Relaxed structures: Co2NiAl3

Films of Co2NiAl3 with (11-20) faces were cut to different thicknesses. Each has the bulk's composition, and bare surfaces. The in-plane lattice was held at the bulk's, and all atoms relaxed.

Co2NiAl3 (P3m1), spin-polarized, relaxed in PBEsol:
{"group": "P3m1", "cell": {"a": 2.699, "c": 11.766}, "sites": [["Al", "1b", "1/3", "2/3", 0.3988], ["Al", "1c", "2/3", "1/3", 0.5991], ["Al", "1c", "2/3", "1/3", 0.9208], ["Co", "1b", "1/3", "2/3", 0.0833], ["Co", "1c", "2/3", "1/3", 0.2397], ["Ni", "1b", "1/3", "2/3", 0.7582]]}

The (11-20) surface of Co2NiAl3 (P3m1), 4.0 Å film, spin-polarized, relaxed in PBEsol:
18
Lattice="11.7662 0 0 0 4.674 0 0 0 15.6973" pbc="T T F"
Al 4.689 3.919 6.349
Al 6.985 0.771 6.405
Al 1.01 3.889 6.426
Ni 2.845 0.717 6.635
Co 10.798 0.664 6.739
Co 8.953 4.023 6.755
Al 1.015 1.618 7.849
Al 4.731 1.571 7.849
Co 8.886 1.63 7.849
Ni 2.897 3.129 7.849
Al 6.926 3.082 7.849
Co 10.881 3.069 7.849
Co 8.953 4.023 8.942
Co 10.798 0.664 8.959
Ni 2.845 0.717 9.062
Al 6.985 0.771 9.293
Al 1.01 3.889 9.271
Al 4.689 3.919 9.348

The (11-20) surface of Co2NiAl3 (P3m1), 4.0 Å film, spin-polarized, relaxed in r2SCAN:
18
Lattice="11.8613 0 0 0 4.6802 0 0 0 15.6973" pbc="T T F"
Al 7.002 0.763 6.427
Al 1.051 3.903 6.439
Al 4.743 3.942 6.38
Ni 2.88 0.716 6.632
Co 10.886 0.696 6.702
Co 9.008 3.972 6.707
Al 1.049 1.621 7.849
Al 4.759 1.585 7.849
Co 8.945 1.604 7.849
Ni 2.939 3.134 7.849
Al 6.958 3.085 7.849
Co 10.965 3.11 7.849
Co 10.886 0.696 8.995
Co 9.008 3.972 8.99
Ni 2.88 0.716 9.066
Al 7.002 0.763 9.271
Al 1.051 3.903 9.259
Al 4.743 3.942 9.318

The (11-20) surface of Co2NiAl3 (P3m1), 5.4 Å film, spin-polarized, relaxed in PBEsol:
24
Lattice="11.7662 0 0 0 4.674 0 0 0 17.0459" pbc="T T F"
Al 4.678 3.923 6.329
Al 7.026 0.743 6.375
Al 0.97 3.881 6.417
Ni 2.831 0.662 6.719
Co 10.824 0.656 6.942
Co 8.932 4.073 7.029
Al 4.732 1.56 7.736
Co 8.887 1.694 7.743
Al 1.038 1.62 7.836
Co 10.858 3.039 7.787
Ni 2.911 3.108 7.781
Al 6.912 3.086 7.772
Al 1.038 3.957 9.21
Al 6.912 0.749 9.274
Co 10.858 0.702 9.259
Ni 2.911 0.771 9.265
Al 4.732 3.897 9.31
Co 8.887 4.031 9.303
Co 8.932 1.736 10.017
Co 10.824 2.993 10.104
Ni 2.831 2.999 10.327
Al 0.97 1.544 10.629
Al 4.678 1.586 10.717
Al 7.026 3.08 10.671

The (11-20) surface of Co2NiAl3 (P3m1), 5.4 Å film, spin-polarized, relaxed in r2SCAN:
24
Lattice="11.8613 0 0 0 4.6802 0 0 0 17.0459" pbc="T T F"
Al 7.007 0.736 6.41
Al 1.006 3.88 6.425
Al 4.744 3.948 6.373
Ni 2.854 0.664 6.718
Co 10.935 0.673 6.869
Co 8.988 4.055 6.923
Al 1.072 1.631 7.848
Al 4.752 1.574 7.752
Co 8.977 1.628 7.782
Ni 2.944 3.126 7.763
Al 6.953 3.068 7.786
Co 10.935 3.096 7.786
Al 1.072 3.971 9.198
Al 6.953 0.728 9.259
Ni 2.944 0.785 9.283
Co 10.935 0.756 9.26
Al 4.752 3.915 9.294
Co 8.977 3.968 9.264
Co 8.988 1.715 10.123
Co 10.935 3.013 10.176
Ni 2.854 3.005 10.328
Al 1.006 1.54 10.621
Al 7.007 3.076 10.636
Al 4.744 1.608 10.673

The (11-20) surface of Co2NiAl3 (P3m1), 6.7 Å film, spin-polarized, relaxed in PBEsol:
30
Lattice="11.7662 0 0 0 4.674 0 0 0 18.3945" pbc="T T F"
Al 7.372 0.746 6.372
Al 0.763 3.953 6.432
Al 4.84 4.009 6.387
Co 10.605 0.752 6.787
Co 9.088 3.768 6.762
Ni 2.844 0.443 7.118
Ni 2.833 2.877 7.22
Al 0.883 1.606 7.708
Al 4.821 1.641 7.651
Al 7.018 3.09 7.752
Co 8.924 1.607 8.027
Co 10.854 3.125 8.034
Al 6.868 0.72 9.197
Co 10.882 0.691 9.197
Ni 2.874 1.577 9.197
Al 1.341 3.953 9.197
Al 4.008 3.985 9.197
Co 8.83 3.954 9.197
Co 8.924 1.607 10.368
Co 10.854 3.125 10.36
Al 7.018 3.09 10.643
Al 0.883 1.606 10.687
Al 4.821 1.641 10.744
Ni 2.833 2.877 11.175
Ni 2.844 0.443 11.277
Co 10.605 0.752 11.608
Co 9.088 3.768 11.632
Al 7.372 0.746 12.022
Al 0.763 3.953 11.963
Al 4.84 4.009 12.007

The (11-20) surface of Co2NiAl3 (P3m1), 6.7 Å film, spin-polarized, relaxed in r2SCAN (doubtful):
30
Lattice="11.8613 0 0 0 4.6802 0 0 0 18.3945" pbc="T T F"
Al 4.847 3.962 6.347
Al 7.2 0.766 6.401
Al 0.869 3.942 6.434
Co 10.823 0.771 6.835
Co 9.047 3.94 6.886
Ni 2.893 0.423 7.09
Ni 2.91 2.86 7.227
Al 4.853 1.589 7.655
Al 0.982 1.621 7.762
Al 6.971 3.088 7.793
Co 8.981 1.628 7.966
Co 10.948 3.133 7.993
Al 6.92 0.73 9.197
Co 10.93 0.689 9.197
Ni 2.963 1.511 9.197
Al 4.138 3.93 9.197
Co 8.853 3.936 9.197
Al 1.466 3.964 9.197
Co 8.981 1.628 10.428
Co 10.948 3.133 10.402
Al 0.982 1.621 10.632
Al 6.971 3.088 10.602
Al 4.853 1.589 10.74
Ni 2.91 2.86 11.167
Ni 2.893 0.423 11.304
Co 9.047 3.94 11.509
Co 10.823 0.771 11.559
Al 7.2 0.766 11.994
Al 0.869 3.942 11.961
Al 4.847 3.962 12.048

The (11-20) surface of Co2NiAl3 (P3m1), 8.1 Å film, spin-polarized, relaxed in PBEsol:
36
Lattice="11.7662 0 0 0 4.674 0 0 0 19.7432" pbc="T T F"
Al 4.645 3.873 6.239
Al 7.137 0.773 6.323
Al 0.872 3.885 6.422
Ni 2.8 0.584 6.726
Co 10.779 0.696 6.924
Co 8.949 4.076 7.01
Al 4.744 1.537 7.618
Al 6.938 3.089 7.677
Al 0.991 1.605 7.802
Ni 2.88 3.057 7.778
Co 8.908 1.679 7.949
Co 10.837 3.082 7.964
Al 4.718 3.881 9.14
Ni 2.911 0.829 9.205
Al 6.998 0.761 9.162
Al 1.038 3.947 9.18
Co 10.824 0.773 9.281
Co 8.928 3.94 9.307
Co 8.928 1.603 10.436
Co 10.824 3.11 10.462
Ni 2.911 3.166 10.538
Al 4.718 1.544 10.604
Al 1.038 1.61 10.563
Al 6.998 3.098 10.581
Co 10.837 0.745 11.779
Co 8.908 4.016 11.794
Al 0.991 3.942 11.941
Ni 2.88 0.72 11.965
Al 6.938 0.752 12.066
Al 4.744 3.874 12.125
Co 8.949 1.739 12.733
Co 10.779 3.033 12.82
Ni 2.8 2.921 13.017
Al 0.872 1.548 13.321
Al 7.137 3.11 13.42
Al 4.645 1.536 13.505

The (11-20) surface of Co2NiAl3 (P3m1), 8.1 Å film, spin-polarized, relaxed in r2SCAN (doubtful):
36
Lattice="11.8613 0 0 0 4.6802 0 0 0 19.7432" pbc="T T F"
Al 7.075 0.727 6.334
Al 4.674 3.876 6.272
Al 0.95 3.874 6.43
Ni 2.83 0.605 6.711
Co 10.924 0.7 6.924
Co 8.97 4.135 7.087
Al 4.762 1.538 7.64
Al 6.947 3.066 7.657
Al 1.052 1.622 7.827
Ni 2.928 3.084 7.8
Co 8.978 1.7 7.895
Co 10.918 3.095 7.914
Al 7.028 0.738 9.144
Ni 2.952 0.809 9.216
Al 4.772 3.877 9.157
Al 1.07 3.963 9.172
Co 10.919 0.778 9.302
Co 9.003 3.936 9.372
Co 9.003 1.596 10.371
Co 10.919 3.118 10.442
Ni 2.952 3.149 10.527
Al 4.772 1.537 10.586
Al 1.07 1.622 10.572
Al 7.028 3.078 10.599
Co 10.918 0.755 11.829
Co 8.978 4.04 11.848
Ni 2.928 0.744 11.944
Al 1.052 3.962 11.916
Al 6.947 0.726 12.086
Al 4.762 3.878 12.103
Co 8.97 1.795 12.656
Co 10.924 3.041 12.819
Ni 2.83 2.945 13.032
Al 0.95 1.534 13.313
Al 7.075 3.067 13.409
Al 4.674 1.536 13.472
